Relaxed structures: Tl2Cu2HfSe4

Films of Tl2Cu2HfSe4 with (010) faces were cut to different thicknesses. Each has the bulk's composition, and bare surfaces. Indices refer to the conventional cell of the ordered crystal (C2/m). The in-plane lattice was held at the bulk's, and all atoms relaxed.

Tl2Cu2HfSe4 (C2/m), relaxed in HSE06:
{"group": "C2/m", "cell": {"a": 14.476, "b": 3.934, "c": 7.982, "beta": 109.19}, "sites": [["Cu", "4i", 0.1835, 0.5, 0.9859], ["Hf", "2a", 0, 0, 0], ["Se", "4i", 0.0159, 0.5, 0.778], ["Se", "4i", 0.1939, 0, 0.1811], ["Tl", "4i", 0.1407, 0, 0.582]]}

The (010) surface of Tl2Cu2HfSe4 (C2/m), 3.8 Å film, relaxed in HSE06:
18
Lattice="14.0454 0.0871 0 -1.879 7.7576 0 0 0 14.9222" pbc="T T F"
Se -0.088 2.061 5.692
Se 12.255 5.784 5.692
Se 3.879 3.687 6.516
Se 8.288 4.157 6.516
Cu 2.015 2.112 6.797
Cu 10.151 5.733 6.797
Hf 0 0 7.109
Tl 11.586 2.931 7.441
Tl 0.581 4.914 7.441
Tl 8.543 1.078 7.482
Tl 3.623 6.766 7.482
Hf 6.083 3.922 7.813
Cu 4.068 1.81 8.125
Cu 8.098 6.034 8.125
Se 2.204 0.235 8.406
Se 9.962 7.61 8.406
Se 6.171 1.862 9.23
Se 5.995 5.983 9.23

The (010) surface of Tl2Cu2HfSe4 (C2/m), 3.8 Å film, relaxed in PBEsol:
18
Lattice="13.7814 -0.0012 0 -1.8916 7.6074 0 0 0 14.9222" pbc="T T F"
Se -0.102 2.044 5.726
Se 11.992 5.562 5.726
Se 3.76 3.568 6.457
Se 8.13 4.038 6.457
Cu 1.93 2.079 6.882
Cu 9.96 5.527 6.882
Hf 0 0 7.156
Tl 8.417 0.956 7.443
Tl 3.473 6.65 7.443
Tl 11.31 2.845 7.479
Tl 0.58 4.761 7.479
Hf 5.945 3.803 7.766
Cu 4.015 1.724 8.04
Cu 7.875 5.882 8.04
Se 2.185 0.235 8.465
Se 9.705 7.371 8.465
Se 6.047 1.759 9.197
Se 5.843 5.847 9.197

The (010) surface of Tl2Cu2HfSe4 (C2/m), 3.8 Å film, relaxed in r2SCAN:
18
Lattice="13.991 0.0393 0 -1.898 7.7404 0 0 0 14.9222" pbc="T T F"
Se -0.092 2.062 5.753
Se 12.185 5.717 5.753
Se 3.829 3.642 6.47
Se 8.264 4.138 6.47
Cu 1.988 2.099 6.857
Cu 10.105 5.681 6.857
Hf 0 0 7.173
Tl 8.554 0.967 7.423
Tl 3.539 6.812 7.423
Tl 11.484 2.962 7.499
Tl 0.609 4.818 7.499
Hf 6.046 3.89 7.749
Cu 4.059 1.791 8.065
Cu 8.034 5.988 8.065
Se 2.218 0.248 8.453
Se 9.875 7.531 8.453
Se 6.138 1.828 9.169
Se 5.955 5.952 9.169

The (010) surface of Tl2Cu2HfSe4 (C2/m), 5.8 Å film, relaxed in HSE06:
27
Lattice="14.0454 0.0871 0 -1.879 7.7576 0 0 0 16.8438" pbc="T T F"
Tl 2.085 0.016 5.117
Tl 10.081 7.829 5.117
Se 3.827 3.317 5.851
Se 8.34 4.528 5.851
Se -0.206 1.922 6.514
Se 12.372 5.923 6.514
Hf 6.083 3.922 6.761
Cu 2.106 2.155 7.041
Cu 10.061 5.69 7.041
Hf 0 0 8.422
Se 2.758 0.175 8.422
Se 6.603 2.05 8.422
Cu 4.212 2.2 8.422
Tl 11.394 3.219 8.422
Tl 0.772 4.625 8.422
Cu 7.954 5.645 8.422
Se 5.563 5.795 8.422
Se 9.408 7.67 8.422
Cu 2.106 2.155 9.803
Cu 10.061 5.69 9.803
Hf 6.083 3.922 10.083
Se -0.206 1.922 10.33
Se 12.372 5.923 10.33
Se 3.827 3.317 10.993
Se 8.34 4.528 10.993
Tl 2.085 0.016 11.727
Tl 10.081 7.829 11.727

The (010) surface of Tl2Cu2HfSe4 (C2/m), 5.8 Å film, relaxed in PBEsol:
27
Lattice="13.7814 -0.0012 0 -1.8916 7.6074 0 0 0 16.8438" pbc="T T F"
Tl 2.01 0.152 5.14
Tl 9.879 7.454 5.14
Se 3.618 3.332 5.974
Se 8.272 4.274 5.974
Se -0.3 1.914 6.517
Se 12.19 5.692 6.517
Hf 5.945 3.803 6.796
Cu 1.948 2.096 7.127
Cu 9.942 5.51 7.127
Hf 0 0 8.422
Se 2.743 0.173 8.422
Se 6.375 1.896 8.422
Cu 4.038 2.298 8.422
Tl 11.112 3.11 8.422
Tl 0.778 4.496 8.422
Cu 7.852 5.308 8.422
Se 5.514 5.71 8.422
Se 9.147 7.433 8.422
Cu 1.948 2.096 9.716
Cu 9.942 5.51 9.716
Hf 5.945 3.803 10.048
Se -0.3 1.914 10.326
Se 12.19 5.692 10.326
Se 3.618 3.332 10.87
Se 8.272 4.274 10.87
Tl 2.01 0.152 11.704
Tl 9.879 7.454 11.704

The (010) surface of Tl2Cu2HfSe4 (C2/m), 5.8 Å film, relaxed in r2SCAN:
27
Lattice="13.991 0.0393 0 -1.898 7.7404 0 0 0 16.8438" pbc="T T F"
Tl 2.072 0.045 5.125
Tl 10.021 7.735 5.125
Se 3.754 3.332 5.903
Se 8.339 4.447 5.903
Se -0.194 1.924 6.51
Se 12.287 5.855 6.51
Hf 6.046 3.89 6.774
Cu 2.089 2.099 7.089
Cu 10.004 5.681 7.089
Hf 0 0 8.422
Se 2.777 0.139 8.422
Se 6.523 1.996 8.422
Cu 4.157 2.229 8.422
Tl 11.262 3.247 8.422
Tl 0.831 4.532 8.422
Cu 7.936 5.551 8.422
Se 5.569 5.784 8.422
Se 9.316 7.641 8.422
Cu 2.089 2.099 9.755
Cu 10.004 5.681 9.755
Hf 6.046 3.89 10.07
Se -0.194 1.924 10.334
Se 12.287 5.855 10.334
Se 3.754 3.332 10.941
Se 8.339 4.447 10.941
Tl 2.072 0.045 11.718
Tl 10.021 7.735 11.718

The (010) surface of Tl2Cu2HfSe4 (C2/m), 7.7 Å film, relaxed in HSE06:
36
Lattice="14.0454 0.0871 0 -1.879 7.7576 0 0 0 18.7653" pbc="T T F"
Se -0.159 1.936 6.109
Se 12.325 5.908 6.109
Se 3.836 3.572 6.162
Se 8.331 4.273 6.162
Cu 2.14 1.854 6.673
Cu 10.027 5.991 6.673
Tl 8.824 0.671 6.795
Tl 3.343 7.174 6.795
Hf 6.083 3.922 7.294
Tl 11.352 3.389 7.641
Tl 0.815 4.456 7.641
Hf 0 0 7.742
Se 2.676 0.152 8.304
Se 9.49 7.693 8.304
Cu 3.906 2.329 8.427
Cu 8.261 5.515 8.427
Se 6.332 1.93 8.81
Se 5.835 5.915 8.81
Se -0.249 1.993 9.956
Se 12.415 5.852 9.956
Cu 2.178 1.593 10.338
Cu 9.989 6.252 10.338
Se 3.407 3.771 10.462
Se 8.759 4.074 10.462
Hf 6.083 3.922 11.023
Tl 8.777 0.621 11.125
Tl 3.39 7.224 11.125
Hf 0 0 11.471
Tl 11.305 3.339 11.97
Tl 0.861 4.506 11.97
Cu 3.944 2.068 12.092
Cu 8.223 5.776 12.092
Se 2.248 0.351 12.603
Se 9.919 7.494 12.603
Se 6.242 1.986 12.657
Se 5.925 5.859 12.657

The (010) surface of Tl2Cu2HfSe4 (C2/m), 7.7 Å film, relaxed in PBEsol:
36
Lattice="13.7814 -0.0012 0 -1.8916 7.6074 0 0 0 18.7653" pbc="T T F"
Se -0.175 1.933 6.131
Se 12.064 5.673 6.131
Se 3.677 3.532 6.25
Se 8.213 4.074 6.25
Cu 2.048 1.821 6.797
Cu 9.841 5.785 6.797
Tl 8.542 0.809 6.876
Tl 3.348 6.797 6.876
Hf 5.945 3.803 7.369
Hf 0 0 7.765
Tl 11.111 3.255 7.756
Tl 0.779 4.352 7.756
Se 2.663 0.102 8.315
Se 9.227 7.505 8.315
Cu 3.802 2.288 8.477
Cu 8.088 5.318 8.477
Se 6.17 1.805 8.855
Se 5.72 5.801 8.855
Se -0.225 1.998 9.911
Se 12.115 5.608 9.911
Cu 2.143 1.515 10.288
Cu 9.747 6.091 10.288
Se 3.282 3.702 10.45
Se 8.608 3.905 10.45
Tl 8.615 0.547 11.01
Hf 5.945 3.803 11
Tl 3.275 7.059 11.01
Hf 0 0 11.397
Tl 11.185 2.993 11.889
Tl 0.705 4.614 11.889
Cu 3.896 1.982 11.968
Cu 7.993 5.624 11.968
Se 2.268 0.271 12.515
Se 9.622 7.335 12.515
Se 6.12 1.87 12.634
Se 5.77 5.736 12.634

The (010) surface of Tl2Cu2HfSe4 (C2/m), 7.7 Å film, relaxed in r2SCAN:
36
Lattice="13.991 0.0393 0 -1.898 7.7404 0 0 0 18.7653" pbc="T T F"
Se -0.137 1.941 6.114
Se 12.229 5.839 6.114
Se 3.786 3.55 6.187
Se 8.307 4.23 6.187
Tl 8.77 0.686 6.808
Cu 2.116 1.858 6.756
Cu 9.977 5.922 6.756
Tl 3.323 7.094 6.808
Hf 6.046 3.89 7.307
Hf 0 0 7.742
Tl 11.268 3.362 7.706
Tl 0.825 4.417 7.706
Se 2.674 0.134 8.323
Se 9.419 7.645 8.323
Cu 3.877 2.308 8.447
Cu 8.216 5.471 8.447
Se 6.283 1.885 8.805
Se 5.81 5.894 8.805
Se -0.237 2.005 9.96
Se 12.33 5.775 9.96
Cu 2.17 1.581 10.319
Cu 9.923 6.198 10.319
Se 3.372 3.755 10.443
Se 8.72 4.024 10.443
Hf 6.046 3.89 11.023
Tl 8.77 0.567 11.059
Tl 3.323 7.213 11.059
Hf 0 0 11.458
Cu 3.931 2.032 12.009
Tl 11.268 3.243 11.957
Tl 0.825 4.536 11.957
Cu 8.162 5.748 12.009
Se 2.26 0.34 12.578
Se 9.833 7.439 12.578
Se 6.183 1.949 12.652
Se 5.91 5.831 12.652
